Relaxed structures: LiOH

Sheets with different numbers of (001) layers were taken from layered LiOH, stacked as in the bulk. Indices refer to the conventional cell of the ordered crystal (P4/nmm). Each sheet stands free in vacuum, and its atoms and in-plane lattice relaxed.

LiOH (P4/nmm), relaxed in LDA (VASP):
{"group": "P4/nmm", "origin": 2, "cell": {"a": 3.438, "c": 4.046}, "sites": [["H", "2c", 0.25, 0.25, 0.0492], ["Li", "2b", 0.25, 0.75, 0.5], ["O", "2c", 0.25, 0.25, 0.2904]]}

A sheet of LiOH (P4/nmm), 1 layer, relaxed in r2SCAN+D3(BJ) (our DFT code):
6
Lattice="3.5086 0 0 0 3.5086 0 0 0 16.6239" pbc="T T F"
H 1.943 0.188 6.511
O 1.943 0.188 7.468
Li 0.188 0.188 8.312
Li 1.943 1.943 8.312
O 0.188 1.943 9.156
H 0.188 1.943 10.113

A sheet of LiOH (P4/nmm), 1 layer, relaxed in PBE+D3(BJ) (our DFT code):
6
Lattice="3.5336 0 0 0 3.5336 0 0 0 16.6239" pbc="T T F"
H 1.957 0.19 6.499
O 1.957 0.19 7.464
Li 0.19 0.19 8.312
Li 1.957 1.957 8.312
O 0.19 1.957 9.16
H 0.19 1.957 10.125

A sheet of LiOH (P4/nmm), 1 layer, relaxed in LDA (VASP):
6
Lattice="3.4638 0 0 0 3.4638 0 0 0 16.6239" pbc="T T F"
H 1.918 0.186 6.504
O 1.918 0.186 7.475
Li 0.186 0.186 8.312
Li 1.918 1.918 8.312
O 0.186 1.918 9.149
H 0.186 1.918 10.12

A sheet of LiOH (P4/nmm), 2 layers, relaxed in r2SCAN+D3(BJ) (our DFT code):
12
Lattice="3.4959 0 0 0 3.4959 0 0 0 20.6873" pbc="T T F"
H 1.936 0.188 6.46
O 1.936 0.188 7.417
Li 0.188 0.188 8.261
Li 1.936 1.936 8.261
O 0.188 1.936 9.109
H 0.188 1.936 10.068
H 1.936 0.188 10.619
O 1.936 0.188 11.579
Li 0.188 0.188 12.426
Li 1.936 1.936 12.426
O 0.188 1.936 13.27
H 0.188 1.936 14.227

A sheet of LiOH (P4/nmm), 2 layers, relaxed in PBE+D3(BJ) (our DFT code):
12
Lattice="3.5206 0 0 0 3.5206 0 0 0 20.6873" pbc="T T F"
H 1.949 0.189 6.449
O 1.949 0.189 7.414
Li 0.189 0.189 8.263
Li 1.949 1.949 8.263
O 0.189 1.949 9.108
H 0.189 1.949 10.076
H 1.949 0.189 10.612
O 1.949 0.189 11.579
Li 0.189 0.189 12.424
Li 1.949 1.949 12.424
O 0.189 1.949 13.273
H 0.189 1.949 14.238

A sheet of LiOH (P4/nmm), 2 layers, relaxed in LDA (VASP):
12
Lattice="3.4488 0 0 0 3.4488 0 0 0 20.6873" pbc="T T F"
H 1.91 0.185 6.494
O 1.91 0.185 7.464
Li 0.185 0.185 8.304
Li 1.91 1.91 8.304
O 0.185 1.91 9.153
H 0.185 1.91 10.129
H 1.91 0.185 10.558
O 1.91 0.185 11.534
Li 0.185 0.185 12.383
Li 1.91 1.91 12.383
O 0.185 1.91 13.223
H 0.185 1.91 14.193

A sheet of LiOH (P4/nmm), 4 layers, relaxed in PBE+D3(BJ) (our DFT code):
24
Lattice="3.5132 0 0 0 3.5132 0 0 0 28.8141" pbc="T T F"
H 1.945 0.189 6.37
O 1.945 0.189 7.335
Li 0.189 0.189 8.186
Li 1.945 1.945 8.186
O 0.189 1.945 9.034
H 0.189 1.945 10.002
H 1.945 0.189 10.53
O 1.945 0.189 11.497
Li 0.189 0.189 12.34
Li 1.945 1.945 12.34
O 0.189 1.945 13.183
H 0.189 1.945 14.15
H 1.945 0.189 14.664
O 1.945 0.189 15.631
Li 0.189 0.189 16.474
Li 1.945 1.945 16.474
O 0.189 1.945 17.317
H 0.189 1.945 18.284
H 1.945 0.189 18.812
O 1.945 0.189 19.78
Li 0.189 0.189 20.628
Li 1.945 1.945 20.628
O 0.189 1.945 21.479
H 0.189 1.945 22.444

A sheet of LiOH (P4/nmm), 4 layers, relaxed in LDA (VASP):
24
Lattice="3.4384 0 0 0 3.4384 0 0 0 28.8141" pbc="T T F"
H 1.904 0.185 6.404
O 1.904 0.185 7.374
Li 0.185 0.185 8.22
Li 1.904 1.904 8.22
O 0.185 1.904 9.076
H 0.185 1.904 10.052
H 1.904 0.185 10.512
O 1.904 0.185 11.488
Li 0.185 0.185 12.341
Li 1.904 1.904 12.341
O 0.185 1.904 13.196
H 0.185 1.904 14.172
H 1.904 0.185 14.642
O 1.904 0.185 15.618
Li 0.185 0.185 16.473
Li 1.904 1.904 16.473
O 0.185 1.904 17.327
H 0.185 1.904 18.302
H 1.904 0.185 18.762
O 1.904 0.185 19.738
Li 0.185 0.185 20.595
Li 1.904 1.904 20.595
O 0.185 1.904 21.44
H 0.185 1.904 22.41
